Relaxed structures: NaLiAgSb

In NaLiAgSb, every Sb atom was replaced by P, As or Bi. Each began in the structure of NaLiAgSb, and the atoms and the lattice relaxed within its symmetry.

NaLiAgSb (F-43m), relaxed in PBEsol (VASP):
{"group": "F-43m", "cell": {"a": 6.784}, "sites": [["Ag", "4d", 0.25, 0.25, 0.75], ["Li", "4c", 0.25, 0.25, 0.25], ["Na", "4a", 0, 0, 0], ["Sb", "4b", 0, 0, 0.5]]}

NaLiAgSb (F-43m), relaxed in PBEsol+D3(BJ) (GPAW):
{"group": "F-43m", "cell": {"a": 6.633}, "sites": [["Ag", "4d", 0.25, 0.25, 0.75], ["Li", "4c", 0.25, 0.25, 0.25], ["Na", "4a", 0, 0, 0], ["Sb", "4b", 0, 0, 0.5]]}

NaLiAgSb (F-43m), relaxed in r2SCAN (VASP):
{"group": "F-43m", "cell": {"a": 6.835}, "sites": [["Ag", "4d", 0.25, 0.25, 0.75], ["Li", "4c", 0.25, 0.25, 0.25], ["Na", "4a", 0, 0, 0], ["Sb", "4b", 0, 0, 0.5]]}

NaLiAgSb (F-43m), relaxed in B1WC (VASP):
{"group": "F-43m", "cell": {"a": 6.776}, "sites": [["Ag", "4d", 0.25, 0.25, 0.75], ["Li", "4c", 0.25, 0.25, 0.25], ["Na", "4a", 0, 0, 0], ["Sb", "4b", 0, 0, 0.5]]}

NaLiAgSb (F-43m), relaxed in LDA (SIESTA):
{"group": "F-43m", "cell": {"a": 6.693}, "sites": [["Ag", "4d", 0.25, 0.25, 0.75], ["Li", "4c", 0.25, 0.25, 0.25], ["Na", "4a", 0, 0, 0], ["Sb", "4b", 0, 0, 0.5]]}

NaLiAgP (F-43m), unstable to distortion according to a learned potential, relaxed in PBEsol+D3(BJ) (GPAW):
{"group": "F-43m", "cell": {"a": 6.221}, "sites": [["Ag", "4d", 0.25, 0.25, 0.75], ["Li", "4c", 0.25, 0.25, 0.25], ["Na", "4a", 0, 0, 0], ["P", "4b", 0, 0, 0.5]]}

NaLiAgP (F-43m), unstable to distortion according to a learned potential, relaxed in r2SCAN (VASP):
{"group": "F-43m", "cell": {"a": 6.374}, "sites": [["Ag", "4d", 0.25, 0.25, 0.75], ["Li", "4c", 0.25, 0.25, 0.25], ["Na", "4a", 0, 0, 0], ["P", "4b", 0, 0, 0.5]]}

NaLiAgP (F-43m), unstable to distortion according to a learned potential, relaxed in LDA (SIESTA):
{"group": "F-43m", "cell": {"a": 6.268}, "sites": [["Ag", "4d", 0.25, 0.25, 0.75], ["Li", "4c", 0.25, 0.25, 0.25], ["Na", "4a", 0, 0, 0], ["P", "4b", 0, 0, 0.5]]}

NaLiAgAs (F-43m), relaxed in PBEsol+D3(BJ) (GPAW):
{"group": "F-43m", "cell": {"a": 6.371}, "sites": [["Ag", "4d", 0.25, 0.25, 0.75], ["As", "4b", 0, 0, 0.5], ["Li", "4c", 0.25, 0.25, 0.25], ["Na", "4a", 0, 0, 0]]}

NaLiAgAs (F-43m), relaxed in r2SCAN (VASP):
{"group": "F-43m", "cell": {"a": 6.532}, "sites": [["Ag", "4d", 0.25, 0.25, 0.75], ["As", "4b", 0, 0, 0.5], ["Li", "4c", 0.25, 0.25, 0.25], ["Na", "4a", 0, 0, 0]]}

NaLiAgAs (F-43m), relaxed in LDA (SIESTA):
{"group": "F-43m", "cell": {"a": 6.416}, "sites": [["Ag", "4d", 0.25, 0.25, 0.75], ["As", "4b", 0, 0, 0.5], ["Li", "4c", 0.25, 0.25, 0.25], ["Na", "4a", 0, 0, 0]]}

NaLiAgBi (F-43m), relaxed in PBEsol+D3(BJ) (GPAW):
{"group": "F-43m", "cell": {"a": 6.79}, "sites": [["Ag", "4d", 0.25, 0.25, 0.75], ["Bi", "4b", 0, 0, 0.5], ["Li", "4c", 0.25, 0.25, 0.25], ["Na", "4a", 0, 0, 0]]}

NaLiAgBi (F-43m), relaxed in r2SCAN (VASP):
{"group": "F-43m", "cell": {"a": 6.991}, "sites": [["Ag", "4d", 0.25, 0.25, 0.75], ["Bi", "4b", 0, 0, 0.5], ["Li", "4c", 0.25, 0.25, 0.25], ["Na", "4a", 0, 0, 0]]}

NaLiAgBi (F-43m), relaxed in LDA (SIESTA):
{"group": "F-43m", "cell": {"a": 6.847}, "sites": [["Ag", "4d", 0.25, 0.25, 0.75], ["Bi", "4b", 0, 0, 0.5], ["Li", "4c", 0.25, 0.25, 0.25], ["Na", "4a", 0, 0, 0]]}

NaLiAgBi (F-43m), held on the lattice of NaLiAgSb, relaxed in PBEsol (VASP):
{"group": "F-43m", "cell": {"a": 6.784}, "sites": [["Ag", "4d", 0.25, 0.25, 0.75], ["Bi", "4b", 0, 0, 0.5], ["Li", "4c", 0.25, 0.25, 0.25], ["Na", "4a", 0, 0, 0]]}

NaLiAgBi (F-43m), held on the lattice of NaLiAgSb, relaxed in PBEsol+D3(BJ) (GPAW):
{"group": "F-43m", "cell": {"a": 6.633}, "sites": [["Ag", "4d", 0.25, 0.25, 0.75], ["Bi", "4b", 0, 0, 0.5], ["Li", "4c", 0.25, 0.25, 0.25], ["Na", "4a", 0, 0, 0]]}

NaLiAgBi (F-43m), held on the lattice of NaLiAgSb, relaxed in r2SCAN (VASP):
{"group": "F-43m", "cell": {"a": 6.835}, "sites": [["Ag", "4d", 0.25, 0.25, 0.75], ["Bi", "4b", 0, 0, 0.5], ["Li", "4c", 0.25, 0.25, 0.25], ["Na", "4a", 0, 0, 0]]}

NaLiAgBi (F-43m), held on the lattice of NaLiAgSb, relaxed in LDA (SIESTA):
{"group": "F-43m", "cell": {"a": 6.693}, "sites": [["Ag", "4d", 0.25, 0.25, 0.75], ["Bi", "4b", 0, 0, 0.5], ["Li", "4c", 0.25, 0.25, 0.25], ["Na", "4a", 0, 0, 0]]}
